Relaxed structures: TaMoSe2Te2

The amount of Bi in strained TaMoSe2Te2 was varied, by putting it in place of one Te atom (next to 3 Mo) in cells of 24 and 12 atoms. In each cell the atoms and the lattice normal to the strained plane relaxed.

TaMoSe2Te2 (P3m1), under +1.2% of biaxial strain in the (0001) plane, relaxed in rev-vdW-DF2 (VASP):
{"group": "P3m1", "cell": {"a": 3.531, "c": 13.441}, "sites": [["Mo", "1a", 0, 0, 0.2656], ["Se", "1a", 0, 0, 0.6131], ["Se", "1c", "2/3", "1/3", 0.3832], ["Ta", "1c", "2/3", "1/3", 0.733], ["Te", "1a", 0, 0, 0.8759], ["Te", "1c", "2/3", "1/3", 0.1292]]}

Bi substituting for Te (next to 3 Mo) in TaMoSe2Te2 (P3m1), under +1.2% of biaxial strain in the (0001) plane, 12.5% Bi, relaxed in rev-vdW-DF2 (VASP):
{"group": "P3m1", "cell": {"a": 7.063, "c": 13.309}, "sites": [["Bi", "1a", 0, 0, 0.1143], ["Mo", "1c", "2/3", "1/3", 0.2665], ["Mo", "3d", 0.1668, 0.3336, 0.2683], ["Se", "1a", 0, 0, 0.3824], ["Se", "1c", "2/3", "1/3", 0.607], ["Se", "3d", 0.1687, 0.3375, 0.6138], ["Se", "3d", 0.5003, 0.0005, 0.3843], ["Ta", "1a", 0, 0, 0.7321], ["Ta", "3d", 0.5066, 0.0131, 0.7337], ["Te", "1c", "2/3", "1/3", 0.8829], ["Te", "3d", 0.001, 0.5005, 0.1295], ["Te", "3d", 0.1666, 0.3332, 0.8754]]}

Bi substituting for Te (next to 3 Mo) in TaMoSe2Te2 (P3m1), under +1.2% of biaxial strain in the (0001) plane, 25% Bi, relaxed in rev-vdW-DF2 (VASP):
12
Lattice="-3.5315 0 0 1.7657 -3.0584 0 0 0 26.915" pbc="T T T"
Bi -1.766 -1.019 1.605
Mo 0 0 3.77
Se -1.766 -1.019 5.263
Se 0 0 8.277
Ta -1.766 -1.019 9.89
Te 0 0 11.804
Te -1.766 -1.019 15.164
Mo 0 0 16.997
Se -1.766 -1.019 18.578
Se 0 0 21.664
Ta -1.766 -1.019 23.279
Te 0 0 25.199
